Relaxed structures: IrSn

Hydrostatic pressure was applied to IrSn. The atoms and the lattice relaxed at each pressure.

IrSn (P63/mmc), relaxed in GAM (VASP):
{"group": "P6_3/mmc", "cell": {"a": 4.051, "c": 5.709}, "sites": [["Ir", "2a", 0, 0, 0], ["Sn", "2c", "1/3", "2/3", 0.25]]}

IrSn (P63/mmc), relaxed in r2SCAN+SOC (our DFT code):
{"group": "P6_3/mmc", "cell": {"a": 4.01, "c": 5.59}, "sites": [["Ir", "2a", 0, 0, 0], ["Sn", "2c", "1/3", "2/3", 0.25]]}

IrSn (P63/mmc), at 1.5 GPa, relaxed in r2SCAN (our DFT code):
{"group": "P6_3/mmc", "cell": {"a": 3.978, "c": 5.619}, "sites": [["Ir", "2a", 0, 0, 0], ["Sn", "2c", "1/3", "2/3", 0.25]]}

IrSn (P63/mmc), at 1.5 GPa, relaxed in PBEsol (our DFT code):
{"group": "P6_3/mmc", "cell": {"a": 3.97, "c": 5.578}, "sites": [["Ir", "2a", 0, 0, 0], ["Sn", "2c", "1/3", "2/3", 0.25]]}

IrSn (P63/mmc), at 1.5 GPa, relaxed in GAM (VASP):
{"group": "P6_3/mmc", "cell": {"a": 4.033, "c": 5.695}, "sites": [["Ir", "2a", 0, 0, 0], ["Sn", "2c", "1/3", "2/3", 0.25]]}

IrSn (P63/mmc), at 1.5 GPa, relaxed in optB86b-vdW (VASP):
{"group": "P6_3/mmc", "cell": {"a": 3.991, "c": 5.632}, "sites": [["Ir", "2a", 0, 0, 0], ["Sn", "2c", "1/3", "2/3", 0.25]]}

IrSn (P63/mmc), at 1.5 GPa, relaxed in r2SCAN+SOC (our DFT code):
{"group": "P6_3/mmc", "cell": {"a": 3.996, "c": 5.58}, "sites": [["Ir", "2a", 0, 0, 0], ["Sn", "2c", "1/3", "2/3", 0.25]]}

IrSn (P63/mmc), at 1.5 GPa, relaxed in HSE06 (our DFT code):
{"group": "P6_3/mmc", "cell": {"a": 3.949, "c": 5.643}, "sites": [["Ir", "2a", 0, 0, 0], ["Sn", "2c", "1/3", "2/3", 0.25]]}

IrSn (P63/mmc), at 3 GPa, relaxed in PBEsol (our DFT code):
{"group": "P6_3/mmc", "cell": {"a": 3.957, "c": 5.57}, "sites": [["Ir", "2a", 0, 0, 0], ["Sn", "2c", "1/3", "2/3", 0.25]]}

IrSn (P63/mmc), at 3 GPa, relaxed in GAM (VASP):
{"group": "P6_3/mmc", "cell": {"a": 4.016, "c": 5.681}, "sites": [["Ir", "2a", 0, 0, 0], ["Sn", "2c", "1/3", "2/3", 0.25]]}

IrSn (P63/mmc), at 3 GPa, relaxed in optB86b-vdW (VASP):
{"group": "P6_3/mmc", "cell": {"a": 3.977, "c": 5.623}, "sites": [["Ir", "2a", 0, 0, 0], ["Sn", "2c", "1/3", "2/3", 0.25]]}

IrSn (P63/mmc), at 3 GPa, relaxed in r2SCAN+SOC (our DFT code):
{"group": "P6_3/mmc", "cell": {"a": 3.982, "c": 5.571}, "sites": [["Ir", "2a", 0, 0, 0], ["Sn", "2c", "1/3", "2/3", 0.25]]}

IrSn (P63/mmc), at 6 GPa, relaxed in PBEsol (our DFT code):
{"group": "P6_3/mmc", "cell": {"a": 3.932, "c": 5.553}, "sites": [["Ir", "2a", 0, 0, 0], ["Sn", "2c", "1/3", "2/3", 0.25]]}

IrSn (P63/mmc), at 6 GPa, relaxed in GAM (VASP):
{"group": "P6_3/mmc", "cell": {"a": 3.985, "c": 5.657}, "sites": [["Ir", "2a", 0, 0, 0], ["Sn", "2c", "1/3", "2/3", 0.25]]}

IrSn (P63/mmc), at 6 GPa, relaxed in optB86b-vdW (VASP):
{"group": "P6_3/mmc", "cell": {"a": 3.951, "c": 5.605}, "sites": [["Ir", "2a", 0, 0, 0], ["Sn", "2c", "1/3", "2/3", 0.25]]}

IrSn (P63/mmc), at 6 GPa, relaxed in r2SCAN+SOC (our DFT code):
{"group": "P6_3/mmc", "cell": {"a": 3.957, "c": 5.554}, "sites": [["Ir", "2a", 0, 0, 0], ["Sn", "2c", "1/3", "2/3", 0.25]]}
